Relaxed structures: La2BiO5

One point defect at a time was put into La2BiO5: O vacancy (site 4 of 5); La vacancy (site 3 of 4); O interstitial. The perfect cell has 32 atoms. Its lattice was held, and the atoms relaxed.

La2BiO5 (C2), relaxed in r2SCAN:
{"group": "C2", "cell": {"a": 5.684, "b": 17.006, "c": 5.613, "beta": 93.78}, "sites": [["Bi", "2b", 0, 0.5096, 0.5], ["Bi", "2b", 0, 0.8056, 0.5], ["La", "2a", 0, 0.3229, 0], ["La", "2a", 0, 0.6599, 0], ["La", "2a", 0, 0.9982, 0], ["La", "2b", 0, 0.1614, 0.5], ["O", "4c", 0.1603, 0.424, 0.7336], ["O", "4c", 0.2352, 0.7433, 0.2615], ["O", "4c", 0.2384, 0.5831, 0.7374], ["O", "4c", 0.2479, 0.55, 0.2616], ["O", "4c", 0.2496, 0.2513, 0.2448]]}

La2BiO5 (C2), relaxed in PBEsol:
{"group": "C2", "cell": {"a": 5.645, "b": 16.883, "c": 5.585, "beta": 93.47}, "sites": [["Bi", "2b", 0, 0.5093, 0.5], ["Bi", "2b", 0, 0.8063, 0.5], ["La", "2a", 0, 0.3221, 0], ["La", "2a", 0, 0.6601, 0], ["La", "2a", 0, 0.9989, 0], ["La", "2b", 0, 0.1617, 0.5], ["O", "4c", 0.1644, 0.4227, 0.733], ["O", "4c", 0.2382, 0.7432, 0.2583], ["O", "4c", 0.242, 0.5828, 0.7405], ["O", "4c", 0.2477, 0.5518, 0.2603], ["O", "4c", 0.2494, 0.2508, 0.245]]}

A neutral O vacancy (site 4 of 5) in La2BiO5 (C2), 32-atom cell, relaxed in r2SCAN:
31
Lattice="5.335 0 5.5806 -6.0326 0 5.6236 2.8419 -8.5031 -0.0108" pbc="T T T"
O 1.395 -4.346 1.401
O 1.24 -7.734 1.484
Bi -0.101 -3.288 2.769
La 2.509 -5.95 2.854
O 3.984 -4.511 3.988
O -2.251 -1.363 3.99
O -1.642 -7.624 4.111
O 1.046 -7.183 4.133
O 1.165 -4.263 4.165
O 3.895 -7.472 4.252
O -1.63 -4.286 4.323
O 4.425 -1.808 4.46
La -0.245 -5.843 5.533
La -3.258 -2.933 5.516
La 5.309 -5.853 5.556
La -5.991 -0.001 5.63
La -0.357 -0.023 5.635
La 2.429 -3.098 5.736
O -4.245 -1.278 6.798
O 0.976 -4.462 6.934
O 1.027 -7.478 7.013
O 3.895 -4.263 7.025
O 1.35 -1.335 7.037
O 3.893 -7.087 7.085
O -1.791 -6.886 7.094
Bi 5.074 -8.396 8.343
Bi -0.587 -8.262 8.278
La 2.282 -5.75 8.413
Bi -0.872 -3.119 8.611
O 0.657 -3.907 9.699
O 0.867 -6.946 9.891

A neutral O vacancy (site 4 of 5) in La2BiO5 (C2), 32-atom cell, relaxed in PBEsol:
31
Lattice="5.3135 0 5.5688 -5.9769 0 5.5817 2.8226 -8.4413 -0.0032" pbc="T T T"
O 1.399 -4.343 1.395
O 1.242 -7.645 1.464
Bi -0.102 -3.266 2.758
La 2.514 -5.905 2.852
O 3.982 -4.481 3.982
O -2.218 -1.376 3.981
O -1.622 -7.527 4.099
O 1.074 -7.144 4.132
O 3.897 -7.422 4.243
O 1.184 -4.239 4.162
O -1.612 -4.27 4.295
O 4.361 -1.759 4.415
La -0.225 -5.802 5.509
La 5.293 -5.803 5.546
La -3.212 -2.922 5.514
La -5.931 -0.004 5.588
La -0.334 -0.02 5.621
La 2.435 -3.071 5.693
O -4.269 -1.314 6.772
O 0.958 -4.396 6.921
O 1.053 -7.387 6.969
O -1.773 -6.834 7.037
O 3.869 -4.234 6.979
O 1.341 -1.342 7.017
O 3.871 -7.033 7.05
Bi 5.066 -8.336 8.323
Bi -0.549 -8.194 8.264
La 2.285 -5.697 8.373
Bi -0.796 -3.095 8.546
O 0.705 -3.893 9.686
O 0.864 -6.926 9.814

A neutral O vacancy (site 4 of 5) in La2BiO5 (C2), 32-atom cell, relaxed in HSE06:
31
Lattice="5.322 0 5.5613 -6.0106 0 5.5972 2.8331 -8.5001 -0.009" pbc="T T T"
O 1.398 -4.338 1.4
O 1.238 -7.728 1.488
Bi -0.077 -3.3 2.745
La 2.503 -5.95 2.846
O 3.966 -4.511 3.984
O -2.238 -1.351 3.957
O -1.628 -7.656 4.079
O 1.041 -7.178 4.112
O 1.157 -4.269 4.149
O 3.884 -7.445 4.236
O -1.634 -4.3 4.323
O 4.392 -1.812 4.465
La 5.297 -5.854 5.536
La -0.241 -5.845 5.507
La -3.243 -2.923 5.466
La -3.147 -8.495 5.585
La -0.338 0 5.611
La 2.414 -3.118 5.737
O -4.221 -1.267 6.764
O 0.984 -4.484 6.907
O 1.023 -7.483 6.988
O 3.896 -4.268 7.013
O 1.377 -1.317 6.991
O 3.894 -7.089 7.063
O -1.788 -6.892 7.056
Bi -0.592 -8.263 8.215
Bi 5.072 -8.395 8.306
La 2.286 -5.76 8.383
Bi -0.895 -3.11 8.601
O 0.645 -3.875 9.659
O 0.892 -6.921 9.873

A neutral La vacancy (site 3 of 4) in La2BiO5 (C2), 32-atom cell, spin-polarized, relaxed in r2SCAN:
31
Lattice="5.335 0 5.5806 -6.0326 0 5.6236 2.8419 -8.5031 -0.0108" pbc="T T T"
O 1.268 -7.499 1.311
O 0.584 -1.736 1.281
O 1.255 -4.376 1.518
Bi -0.123 -8.333 2.716
Bi -0.12 -3.102 2.679
La 2.723 -5.713 2.78
O -1.156 -1.386 3.572
O 1.18 -3.724 4.047
O 1.06 -7.267 4.079
O -1.699 -3.546 4.111
O 4.017 -4.39 4.216
O 3.432 -1.18 4.238
O -4.118 -0.693 4.234
O 4.114 -7.517 4.295
La 5.366 -5.693 5.596
La 2.501 -2.903 5.625
La 2.467 -8.433 5.692
La -3.335 -2.76 5.808
O 1.552 -1.124 6.886
O 3.925 -4.123 7.029
O -2.2 -0.711 7.017
O -2.007 -4.117 7.096
O -1.688 -7.322 7.179
O 1.004 -4.128 7.159
O 3.731 -7.022 7.455
Bi -0.569 -3.242 8.377
Bi -0.465 -8.273 8.528
La 2.349 -5.254 8.528
O 0.921 -7.007 9.395
O 0.777 -4.175 9.964
La 2.226 -8.457 11.101

A neutral La vacancy (site 3 of 4) in La2BiO5 (C2), 32-atom cell, spin-polarized, relaxed in PBEsol:
31
Lattice="5.3135 0 5.5688 -5.9769 0 5.5817 2.8226 -8.4413 -0.0032" pbc="T T T"
O 1.27 -7.422 1.301
O 0.648 -1.677 1.334
O 1.262 -4.33 1.49
Bi -0.108 -8.296 2.705
Bi -0.119 -3.071 2.681
La 2.705 -5.668 2.771
O -1.194 -1.352 3.56
O 1.181 -3.768 4.033
O 1.08 -7.221 4.073
O -1.692 -3.565 4.104
O 3.987 -4.354 4.21
O 3.446 -1.19 4.235
O -4.111 -0.712 4.208
O 4.094 -7.445 4.29
La -3.073 -8.39 5.5
La 5.346 -5.645 5.579
La 2.488 -2.898 5.588
La 2.48 -8.361 5.685
La -3.293 -2.739 5.766
O 1.534 -1.13 6.837
O 3.911 -4.084 6.989
O -2.144 -0.728 6.971
O -1.654 -7.244 7.13
O -1.978 -4.09 7.052
O 1.023 -4.095 7.114
O 3.718 -6.967 7.415
Bi -0.549 -3.196 8.34
Bi -0.436 -8.217 8.483
La 2.353 -5.214 8.486
O 0.952 -6.95 9.377
O 0.793 -4.132 9.914

A neutral O interstitial in La2BiO5 (C2), 32-atom cell, relaxed in r2SCAN:
33
Lattice="5.335 0 5.5806 -6.0326 0 5.6236 2.8419 -8.5031 -0.0108" pbc="T T T"
La -0.086 -0.285 0.182
O 1.221 -7.698 1.519
O 1.101 -4.402 1.517
O 1.815 -1.51 1.631
Bi 5.44 -8.481 2.839
La 2.66 -5.873 2.836
Bi 0.019 -3.281 2.921
O -1.532 -4.361 3.825
O 3.524 -1.391 4.096
O -1.74 -7.678 4.199
O 4.05 -7.564 4.154
O 1.065 -7.188 4.158
O 4.066 -4.456 4.216
O 1.212 -4.44 4.224
O -2.523 -1.322 4.241
O 0.462 -1.892 4.347
La 5.375 -5.953 5.559
La -0.37 -5.91 5.608
La -3.216 -3.05 5.613
La 2.364 -2.917 5.619
La -0.381 -0.111 5.571
O -1.873 -4.356 6.951
O 4.347 -2.372 6.958
O 0.87 -7.728 7.145
O -1.848 -7.258 7.099
O 3.828 -6.966 7.081
O 0.946 -4.481 7.08
O 1.286 -1.256 7.162
Bi 5.05 -8.378 8.435
Bi -0.547 -3.44 8.444
La 2.183 -5.997 8.507
O 0.752 -7.249 9.862
O 0.822 -4.365 9.874

A neutral O interstitial in La2BiO5 (C2), 32-atom cell, relaxed in PBEsol:
33
Lattice="5.3135 0 5.5688 -5.9769 0 5.5817 2.8226 -8.4413 -0.0032" pbc="T T T"
La -0.087 -0.274 0.17
O 1.218 -7.622 1.506
O 1.117 -4.378 1.488
O 1.754 -1.55 1.665
Bi 5.406 -8.429 2.843
La 2.653 -5.83 2.827
Bi 0.05 -3.219 2.888
O -1.514 -4.317 3.804
O 3.554 -1.409 4.064
O -1.722 -7.585 4.189
O 4.03 -7.484 4.152
O 1.089 -7.139 4.151
O 1.217 -4.411 4.198
O 4.031 -4.426 4.227
O -2.513 -1.314 4.251
O 0.49 -1.862 4.361
La 5.352 -5.905 5.545
La -0.346 -5.858 5.57
La -3.177 -3.049 5.575
La 2.363 -2.91 5.595
La -0.36 -0.095 5.56
O -1.841 -4.338 6.91
O 4.316 -2.332 6.915
O -1.824 -7.22 7.047
O 3.807 -6.932 7.043
O 0.983 -4.452 7.028
O 0.883 -7.647 7.108
O 1.26 -1.282 7.159
Bi 5.033 -8.322 8.412
Bi -0.522 -3.405 8.398
La 2.193 -5.944 8.472
O 0.784 -7.204 9.83
O 0.845 -4.342 9.826

A neutral O interstitial in La2BiO5 (C2), 32-atom cell, relaxed in HSE06:
33
Lattice="5.322 0 5.5613 -6.0106 0 5.5972 2.8331 -8.5001 -0.009" pbc="T T T"
La -0.084 -0.274 0.192
O 1.211 -7.702 1.528
O 1.084 -4.402 1.531
O 1.849 -1.467 1.589
Bi 5.429 -8.47 2.822
La 2.65 -5.868 2.833
Bi 0 -3.3 2.919
O -1.524 -4.374 3.807
O 4.05 -7.572 4.129
O 1.061 -7.188 4.144
O 3.493 -1.37 4.079
O -1.726 -7.679 4.175
O 4.063 -4.471 4.197
O 1.207 -4.428 4.214
O -2.522 -1.318 4.208
O 0.447 -1.902 4.31
La 5.366 -5.958 5.54
La -0.371 -0.108 5.538
La -0.363 -5.91 5.591
La -3.211 -3.044 5.594
La 2.355 -2.898 5.591
O -1.865 -4.346 6.919
O 4.353 -2.387 6.939
O 0.872 -7.721 7.123
O -1.837 -7.247 7.076
O 3.825 -6.968 7.057
O 0.943 -4.489 7.063
O 1.303 -1.235 7.121
Bi 5.037 -8.375 8.406
Bi -0.537 -3.46 8.413
La 2.18 -6.003 8.477
O 0.757 -7.247 9.825
O 0.828 -4.369 9.844
